Relaxed structures: MnCo2Si

Hydrostatic pressure was applied to MnCo2Si. The atoms and the lattice relaxed at each pressure.

MnCo2Si (Fm-3m), at 2.5 GPa, spin-polarized, relaxed in PBEsol (VASP):
{"group": "Fm-3m", "cell": {"a": 5.541}, "sites": [["Co", "8c", 0.25, 0.25, 0.25], ["Mn", "4a", 0, 0, 0], ["Si", "4b", 0, 0, 0.5]]}

MnCo2Si (Fm-3m), at 2.5 GPa, spin-polarized, relaxed in PBE (GPAW):
{"group": "Fm-3m", "cell": {"a": 5.62}, "sites": [["Co", "8c", 0.25, 0.25, 0.25], ["Mn", "4a", 0, 0, 0], ["Si", "4b", 0, 0, 0.5]]}

MnCo2Si (Fm-3m), at 5 GPa, spin-polarized, relaxed in PBEsol (VASP):
{"group": "Fm-3m", "cell": {"a": 5.524}, "sites": [["Co", "8c", 0.25, 0.25, 0.25], ["Mn", "4a", 0, 0, 0], ["Si", "4b", 0, 0, 0.5]]}

MnCo2Si (Fm-3m), at 5 GPa, spin-polarized, relaxed in PBE (GPAW):
{"group": "Fm-3m", "cell": {"a": 5.601}, "sites": [["Co", "8c", 0.25, 0.25, 0.25], ["Mn", "4a", 0, 0, 0], ["Si", "4b", 0, 0, 0.5]]}

MnCo2Si (Fm-3m), at 7.5 GPa, spin-polarized, relaxed in PBEsol (VASP):
{"group": "Fm-3m", "cell": {"a": 5.507}, "sites": [["Co", "8c", 0.25, 0.25, 0.25], ["Mn", "4a", 0, 0, 0], ["Si", "4b", 0, 0, 0.5]]}

MnCo2Si (Fm-3m), at 7.5 GPa, spin-polarized, relaxed in PBE (GPAW):
{"group": "Fm-3m", "cell": {"a": 5.582}, "sites": [["Co", "8c", 0.25, 0.25, 0.25], ["Mn", "4a", 0, 0, 0], ["Si", "4b", 0, 0, 0.5]]}
